Relaxed structures: Mg2SnBr6

In a sheet of Mg2SnBr6, every Mg atom was replaced by Zn, Cd or Hg. Each began in the structure of Mg2SnBr6, and the atoms and the in-plane lattice relaxed within its symmetry.

A sheet of Zn2SnBr6, relaxed in PBE (GPAW):
9
Lattice="-1.9718 -10.5384 0 3.9435 0 0 0 0 16.2953" pbc="T T F"
Br 1.972 -5.023 6.527
Br 0 -0.873 6.628
Br 0 -8.2 6.693
Zn 0 -10.359 8.129
Sn 0 -3.461 8.148
Zn 1.972 -7.102 8.166
Br 1.972 -9.261 9.603
Br 0 -6.05 9.667
Br 1.972 -1.9 9.769

A sheet of Cd2SnBr6, relaxed in PBE (GPAW):
9
Lattice="-2.0718 -10.9077 0 4.1436 0 0 0 0 16.4585" pbc="T T F"
Br 2.072 -5.001 6.577
Br 0 -1.007 6.648
Br 0 -8.445 6.681
Cd 0 -10.782 8.224
Cd 2.072 -7.29 8.235
Sn 0 -3.583 8.229
Br 2.072 -9.628 9.777
Br 0 -6.158 9.811
Br 2.072 -2.164 9.881

A sheet of Hg2SnBr6, relaxed in PBE (GPAW):
9
Lattice="-2.1102 -10.9972 0 4.2205 0 0 0 0 16.513" pbc="T T F"
Br 2.11 -5 6.613
Br 0 -1.059 6.635
Br 0 -8.505 6.687
Hg 0 -10.88 8.222
Hg 2.11 -7.341 8.291
Sn 0 -3.612 8.256
Br 2.11 -9.716 9.826
Br 0 -6.165 9.877
Br 2.11 -2.224 9.9

A sheet of Cd2SnBr6, held on the lattice of Mg2SnBr6, relaxed in PBE (GPAW):
9
Lattice="-1.9984 -10.6856 0 3.9967 0 0 0 0 16.2705" pbc="T T F"
Br 1.998 -4.887 6.397
Br 0 -8.282 6.538
Br 0 -0.996 6.504
Cd 1.998 -7.124 8.118
Sn 0 -3.51 8.135
Cd 0 -10.581 8.152
Br 1.998 -9.423 9.733
Br 0 -6.023 9.766
Br 1.998 -2.132 9.873
